Relaxed structures: Sn2Si5C

In Sn2Si5C, one C atom in 4 was replaced by B, Al or As. All runs used one cell of 32 atoms, in which the atoms and the lattice relaxed.

Sn2Si5C (Pm), relaxed in PBEsol:
{"group": "Pm", "cell": {"a": 6.505, "b": 3.795, "c": 6.848, "beta": 107.71}, "sites": [["C", "1a", 0.1143, 0, 0.3531], ["Si", "1a", 0.6333, 0, 0.9109], ["Si", "1a", 0.7945, 0, 0.265], ["Si", "1b", 0.1418, 0.5, 0.9117], ["Si", "1b", 0.2204, 0.5, 0.2717], ["Si", "1b", 0.6157, 0.5, 0.3477], ["Sn", "1a", 0.2328, 0, 0.7068], ["Sn", "1b", 0.7471, 0.5, 0.7332]]}

Sn2Si5C (Pm), relaxed in HSE06:
{"group": "Pm", "cell": {"a": 6.626, "b": 3.839, "c": 6.808, "beta": 108.88}, "sites": [["C", "1a", 0.1143, 0, 0.3567], ["Si", "1a", 0.632, 0, 0.9045], ["Si", "1a", 0.7931, 0, 0.2638], ["Si", "1b", 0.1341, 0.5, 0.9029], ["Si", "1b", 0.225, 0.5, 0.268], ["Si", "1b", 0.6216, 0.5, 0.3513], ["Sn", "1a", 0.2347, 0, 0.7139], ["Sn", "1b", 0.7452, 0.5, 0.7389]]}

Sn2Si5C (Pm), relaxed in HSEsol:
{"group": "Pm", "cell": {"a": 6.582, "b": 3.807, "c": 6.77, "beta": 108.71}, "sites": [["C", "1a", 0.1155, 0, 0.3569], ["Si", "1a", 0.6316, 0, 0.9054], ["Si", "1a", 0.7945, 0, 0.2643], ["Si", "1b", 0.1336, 0.5, 0.9033], ["Si", "1b", 0.2246, 0.5, 0.2688], ["Si", "1b", 0.6207, 0.5, 0.3503], ["Sn", "1a", 0.2348, 0, 0.7133], ["Sn", "1b", 0.7447, 0.5, 0.7375]]}

B substituting for C in Sn2Si5C (Pm), 1 in 4, relaxed in r2SCAN:
32
Lattice="-4.4383 0 -6.5115 6.649 7.6463 0.0065 6.649 -7.6463 0.0065" pbc="T T T"
Si 1.092 -5.703 -5.871
Si 4.44 -3.827 -5.896
Si 1.104 -1.906 -5.907
Si -2.156 0 -5.907
Si 4.445 0 -5.899
Si 1.104 1.906 -5.907
Si 4.44 3.827 -5.896
Si 1.092 5.703 -5.871
Sn 3.323 -5.753 -4.802
Sn 3.314 -1.911 -4.8
Sn 3.314 1.911 -4.8
Sn 3.323 5.753 -4.802
Sn 6.654 -3.842 -4.619
Sn 0.025 0 -4.647
Sn 6.667 0 -4.647
Sn 6.654 3.842 -4.619
C 6.659 -3.813 -2.295
Si 3.333 -1.929 -2.288
Si 9.93 -1.936 -2.278
B 0.027 0 -2.306
C 6.698 0 -2.325
Si 3.333 1.929 -2.288
Si 9.93 1.936 -2.278
C 6.659 3.813 -2.295
Si 5.704 -5.67 -1.716
Si 8.593 -3.829 -1.71
Si 5.753 -1.962 -1.742
Si 2.056 0 -1.699
Si 8.62 0 -1.712
Si 5.753 1.962 -1.742
Si 8.593 3.829 -1.71
Si 5.704 5.67 -1.716

B substituting for C in Sn2Si5C (Pm), 1 in 4, relaxed in PBEsol:
32
Lattice="-4.4128 0 -6.5489 6.5859 7.5363 0.0236 6.5859 -7.5363 0.0236" pbc="T T T"
Si 1.076 -1.881 -5.956
Si -2.133 0 -5.956
Si 1.076 1.881 -5.956
Si 1.059 -5.62 -5.922
Si 4.397 -3.772 -5.939
Si 4.405 0 -5.94
Si 4.397 3.772 -5.939
Si 1.059 5.62 -5.922
Sn 3.267 -5.669 -4.787
Sn 3.263 -1.883 -4.785
Sn 3.263 1.883 -4.785
Sn 3.267 5.669 -4.787
Sn 6.575 -3.788 -4.594
Sn 0.021 0 -4.634
Sn 6.588 0 -4.622
Sn 6.575 3.788 -4.594
C 6.579 -3.753 -2.281
Si 3.31 -1.904 -2.27
B 0.005 0 -2.304
C 6.61 0 -2.303
Si 3.31 1.904 -2.27
C 6.579 3.753 -2.281
Si 9.841 -1.909 -2.241
Si 9.841 1.909 -2.241
Si 5.713 -1.913 -1.75
Si 5.713 1.913 -1.75
Si 5.662 -5.58 -1.726
Si 8.487 -3.776 -1.704
Si 2.016 0 -1.71
Si 8.516 0 -1.703
Si 8.487 3.776 -1.704
Si 5.662 5.58 -1.726

B substituting for C in Sn2Si5C (Pm), 1 in 4, relaxed in HSE06:
32
Lattice="-4.4373 0 -6.4872 6.6582 7.6039 -0.0008 6.6582 -7.6039 -0.0008" pbc="T T T"
Si 4.461 -3.807 -5.882
Si 1.121 -1.894 -5.882
Si -2.143 0 -5.888
Si 4.463 0 -5.884
Si 1.121 1.894 -5.882
Si 4.461 3.807 -5.882
Si 1.111 -5.666 -5.843
Si 1.111 5.666 -5.843
Sn 3.336 -5.723 -4.793
Sn 3.325 -1.903 -4.793
Sn 3.325 1.903 -4.793
Sn 3.336 5.723 -4.793
Sn 6.665 -3.822 -4.609
Sn 0.026 0 -4.633
Sn 6.68 0 -4.645
Sn 6.665 3.822 -4.609
C 6.665 -3.788 -2.3
Si 3.337 -1.916 -2.289
Si 9.941 -1.929 -2.284
B 0.026 0 -2.301
C 6.703 0 -2.331
Si 3.337 1.916 -2.289
Si 9.941 1.929 -2.284
C 6.665 3.788 -2.3
Si 5.713 -5.628 -1.714
Si 8.599 -3.809 -1.717
Si 5.762 -1.941 -1.743
Si 2.054 0 -1.699
Si 8.628 0 -1.72
Si 5.762 1.941 -1.743
Si 8.599 3.809 -1.717
Si 5.713 5.628 -1.714

B substituting for C in Sn2Si5C (Pm), 1 in 4, relaxed in HSEsol:
32
Lattice="-4.4129 0 -6.4545 6.6191 7.5441 0.0009 6.6191 -7.5441 0.0009" pbc="T T T"
Si 4.434 -3.778 -5.852
Si 1.119 -1.877 -5.856
Si -2.131 0 -5.859
Si 4.434 0 -5.854
Si 1.119 1.877 -5.856
Si 4.434 3.778 -5.852
Si 1.104 -5.619 -5.814
Si 1.104 5.619 -5.814
Sn 3.313 -5.679 -4.759
Sn 3.304 -1.888 -4.757
Sn 3.304 1.888 -4.757
Sn 3.313 5.679 -4.759
Sn 6.624 -3.796 -4.582
Sn 0.023 0 -4.607
Sn 6.639 0 -4.618
Sn 6.624 3.796 -4.582
C 6.621 -3.757 -2.292
Si 3.322 -1.901 -2.268
Si 9.886 -1.914 -2.264
B 0.018 0 -2.291
C 6.656 0 -2.321
Si 3.322 1.901 -2.268
Si 9.886 1.914 -2.264
C 6.621 3.757 -2.292
Si 5.682 -5.579 -1.708
Si 8.543 -3.78 -1.709
Si 5.734 -1.919 -1.74
Si 2.036 0 -1.692
Si 8.57 0 -1.712
Si 5.734 1.919 -1.74
Si 8.543 3.78 -1.709
Si 5.682 5.579 -1.708

Al substituting for C in Sn2Si5C (Pm), 1 in 4, relaxed in r2SCAN:
32
Lattice="-4.4834 0 -6.5343 6.7215 7.7761 0.003 6.7215 -7.7761 0.003" pbc="T T T"
Si 1.147 -1.982 -5.963
Si 1.147 1.982 -5.963
Si 4.489 -3.886 -5.913
Si -2.179 0 -5.909
Si 4.482 0 -5.92
Si 4.489 3.886 -5.913
Si 1.079 -5.743 -5.839
Si 1.079 5.743 -5.839
Sn 3.366 -5.84 -4.853
Sn 0.081 0 -4.867
Sn 3.366 5.84 -4.853
Sn 3.365 -1.942 -4.837
Sn 3.365 1.942 -4.837
Sn 6.746 0 -4.71
Sn 6.711 -3.936 -4.613
Sn 6.711 3.936 -4.613
C 6.809 0 -2.366
C 6.703 -3.826 -2.284
Si 3.434 -2.006 -2.31
Si 9.983 -2.025 -2.31
Si 3.434 2.006 -2.31
Si 9.983 2.025 -2.31
C 6.703 3.826 -2.284
Al -0.036 0 -2.238
Si 5.854 -2.01 -1.773
Si 5.854 2.01 -1.773
Si 8.652 -3.906 -1.715
Si 2.368 0 -1.663
Si 8.734 0 -1.73
Si 8.652 3.906 -1.715
Si 5.631 -5.465 -1.646
Si 5.631 5.465 -1.646

Al substituting for C in Sn2Si5C (Pm), 1 in 4, relaxed in PBEsol:
32
Lattice="-4.4492 0 -6.5496 6.6632 7.6894 0.0078 6.6632 -7.6894 0.0078" pbc="T T T"
Si 1.121 -1.965 -6.002
Si 4.44 0 -5.953
Si 1.121 1.965 -6.002
Si 1.056 -5.677 -5.878
Si 4.457 -3.836 -5.947
Si -2.125 0 -5.925
Si 4.457 3.836 -5.947
Si 1.056 5.677 -5.878
Sn 3.331 -5.777 -4.85
Sn 3.331 5.777 -4.85
Sn 3.321 -1.919 -4.824
Sn 0.113 0 -4.81
Sn 3.321 1.919 -4.824
Sn 6.671 0 -4.7
Sn 6.647 -3.892 -4.596
Sn 6.647 3.892 -4.596
C 6.729 0 -2.354
C 6.64 -3.751 -2.287
Si 3.415 -1.993 -2.297
Si 9.902 -2.002 -2.301
Si 3.415 1.993 -2.297
Si 9.902 2.002 -2.301
C 6.64 3.751 -2.287
Al -0.07 0 -2.173
Si 5.825 -1.934 -1.793
Si 5.825 1.934 -1.793
Si 5.581 -5.354 -1.658
Si 8.559 -3.859 -1.724
Si 2.346 0 -1.663
Si 8.65 0 -1.734
Si 8.559 3.859 -1.724
Si 5.581 5.354 -1.658

Al substituting for C in Sn2Si5C (Pm), 1 in 4, relaxed in HSE06:
32
Lattice="-4.4757 0 -6.5232 6.7117 7.7434 0.0019 6.7117 -7.7434 0.0019" pbc="T T T"
Si 1.151 -1.976 -5.951
Si 1.151 1.976 -5.951
Si 4.489 -3.869 -5.904
Si -2.166 0 -5.899
Si 4.478 0 -5.91
Si 4.489 3.869 -5.904
Si 1.077 -5.712 -5.823
Si 1.077 5.712 -5.823
Sn 0.083 0 -4.858
Sn 3.361 -5.817 -4.849
Sn 3.36 -1.935 -4.829
Sn 3.36 1.935 -4.829
Sn 3.361 5.817 -4.849
Sn 6.737 0 -4.701
Sn 6.7 -3.924 -4.597
Sn 6.7 3.924 -4.597
C 6.791 0 -2.366
C 6.693 -3.804 -2.287
Si 3.431 -1.995 -2.309
Si 9.967 -2.019 -2.314
Si 3.431 1.995 -2.309
Si 9.967 2.019 -2.314
C 6.693 3.804 -2.287
Al -0.035 0 -2.235
Si 5.849 -1.989 -1.774
Si 5.849 1.989 -1.774
Si 8.636 -3.89 -1.716
Si 2.359 0 -1.659
Si 8.717 0 -1.731
Si 8.636 3.89 -1.716
Si 5.621 -5.434 -1.644
Si 5.621 5.434 -1.644

Al substituting for C in Sn2Si5C (Pm), 1 in 4, relaxed in HSEsol:
32
Lattice="-4.4477 0 -6.4862 6.6718 7.684 0.0004 6.6718 -7.684 0.0004" pbc="T T T"
Si 4.469 -3.84 -5.875
Si 1.149 -1.962 -5.921
Si -2.143 0 -5.864
Si 4.453 0 -5.881
Si 1.149 1.962 -5.921
Si 4.469 3.84 -5.875
Si 1.069 -5.664 -5.79
Si 1.069 5.664 -5.79
Sn 3.341 -5.773 -4.822
Sn 3.343 -1.921 -4.8
Sn 0.092 0 -4.822
Sn 3.343 1.921 -4.8
Sn 3.341 5.773 -4.822
Sn 6.695 0 -4.677
Sn 6.659 -3.899 -4.567
Sn 6.659 3.899 -4.567
C 6.743 0 -2.357
C 6.652 -3.769 -2.279
Si 3.415 -1.982 -2.296
Si 9.908 -2.004 -2.305
Si 3.415 1.982 -2.296
Si 9.908 2.004 -2.305
C 6.652 3.769 -2.279
Al -0.043 0 -2.212
Si 5.82 -1.959 -1.772
Si 5.82 1.959 -1.772
Si 8.581 -3.862 -1.712
Si 2.345 0 -1.652
Si 8.662 0 -1.727
Si 8.581 3.862 -1.712
Si 5.585 -5.382 -1.635
Si 5.585 5.382 -1.635

As substituting for C in Sn2Si5C (Pm), 1 in 4, relaxed in r2SCAN:
32
Lattice="-4.4764 0 -6.4858 6.6905 7.923 0.0165 6.6905 -7.923 0.0165" pbc="T T T"
Si 1.127 -2.059 -5.878
Si 1.127 2.059 -5.878
Si 1.059 -5.875 -5.802
Si 4.447 -3.946 -5.831
Si -2.274 0 -5.814
Si 4.447 0 -5.836
Si 4.447 3.946 -5.831
Si 1.059 5.875 -5.802
Sn 0.06 0 -4.94
Sn 3.336 -5.914 -4.808
Sn 3.354 -1.969 -4.788
Sn 3.354 1.969 -4.788
Sn 3.336 5.914 -4.808
Sn 6.716 0 -4.665
Sn 6.677 -3.978 -4.577
Sn 6.677 3.978 -4.577
Si 3.391 -2.051 -2.267
Si 9.949 -2.058 -2.265
As -0.049 0 -2.277
C 6.791 0 -2.329
Si 3.391 2.051 -2.267
Si 9.949 2.058 -2.265
C 6.671 -3.863 -2.245
C 6.671 3.863 -2.245
Si 8.62 -3.962 -1.673
Si 5.827 -2.039 -1.738
Si 8.712 0 -1.686
Si 5.827 2.039 -1.738
Si 8.62 3.962 -1.673
Si 5.621 -5.459 -1.632
Si 2.337 0 -1.628
Si 5.621 5.459 -1.632

As substituting for C in Sn2Si5C (Pm), 1 in 4, relaxed in PBEsol:
32
Lattice="-4.4335 0 -6.5201 6.6038 7.8369 0.0321 6.6038 -7.8369 0.0321" pbc="T T T"
Si 1.019 -5.801 -5.875
Si 4.384 -3.896 -5.867
Si 1.083 -2.039 -5.927
Si -2.259 0 -5.853
Si 4.375 0 -5.869
Si 1.083 2.039 -5.927
Si 4.384 3.896 -5.867
Si 1.019 5.801 -5.875
Sn 0.049 0 -4.893
Sn 3.267 -5.843 -4.794
Sn 3.287 -1.947 -4.767
Sn 3.287 1.947 -4.767
Sn 3.267 5.843 -4.794
Sn 6.626 0 -4.661
Sn 6.581 -3.924 -4.548
Sn 6.581 3.924 -4.548
C 6.683 0 -2.308
C 6.585 -3.733 -2.237
Si 3.351 -2.028 -2.244
Si 9.844 -2.034 -2.232
As -0.116 0 -2.234
Si 3.351 2.028 -2.244
Si 9.844 2.034 -2.232
C 6.585 3.733 -2.237
Si 5.578 -5.342 -1.659
Si 8.494 -3.899 -1.669
Si 5.779 -1.919 -1.75
Si 8.597 0 -1.68
Si 5.779 1.919 -1.75
Si 8.494 3.899 -1.669
Si 5.578 5.342 -1.659
Si 2.27 0 -1.635

As substituting for C in Sn2Si5C (Pm), 1 in 4, relaxed in HSE06:
32
Lattice="-4.475 0 -6.4631 6.6923 7.8945 0.0137 6.6923 -7.8945 0.0137" pbc="T T T"
Si 1.133 -2.052 -5.853
Si 1.133 2.052 -5.853
Si 1.069 -5.853 -5.773
Si 4.457 -3.927 -5.811
Si -2.269 0 -5.791
Si 4.453 0 -5.814
Si 4.457 3.927 -5.811
Si 1.069 5.853 -5.773
Sn 0.06 0 -4.926
Sn 3.343 -5.89 -4.8
Sn 3.356 -1.961 -4.776
Sn 3.356 1.961 -4.776
Sn 3.343 5.89 -4.8
Sn 6.717 0 -4.655
Sn 6.68 -3.963 -4.563
Sn 6.68 3.963 -4.563
Si 9.948 -2.052 -2.267
Si 3.393 -2.043 -2.264
As -0.048 0 -2.269
C 6.784 0 -2.326
Si 3.393 2.043 -2.264
Si 9.948 2.052 -2.267
C 6.675 -3.846 -2.249
C 6.675 3.846 -2.249
Si 8.619 -3.948 -1.673
Si 5.833 -2.018 -1.736
Si 8.708 0 -1.685
Si 5.833 2.018 -1.736
Si 8.619 3.948 -1.673
Si 5.619 -5.438 -1.626
Si 2.335 0 -1.623
Si 5.619 5.438 -1.626

As substituting for C in Sn2Si5C (Pm), 1 in 4, relaxed in HSEsol:
32
Lattice="-4.4424 0 -6.4324 6.6345 7.8438 0.0198 6.6345 -7.8438 0.0198" pbc="T T T"
Si 4.414 -3.9 -5.778
Si 1.115 -2.037 -5.824
Si -2.256 0 -5.762
Si 4.406 0 -5.78
Si 1.115 2.037 -5.824
Si 4.414 3.9 -5.778
Si 1.052 -5.814 -5.75
Si 1.052 5.814 -5.75
Sn 0.055 0 -4.881
Sn 3.309 -5.851 -4.766
Sn 3.309 5.851 -4.766
Sn 3.32 -1.948 -4.739
Sn 3.32 1.948 -4.739
Sn 6.656 0 -4.624
Sn 6.62 -3.936 -4.526
Sn 6.62 3.936 -4.526
C 6.716 0 -2.307
C 6.616 -3.802 -2.235
Si 3.364 -2.029 -2.242
Si 9.867 -2.038 -2.242
As -0.069 0 -2.245
Si 3.364 2.029 -2.242
Si 9.867 2.038 -2.242
C 6.616 3.802 -2.235
Si 8.541 -3.919 -1.66
Si 5.79 -1.979 -1.729
Si 8.632 0 -1.67
Si 5.79 1.979 -1.729
Si 8.541 3.919 -1.66
Si 5.577 -5.391 -1.622
Si 2.303 0 -1.616
Si 5.577 5.391 -1.622
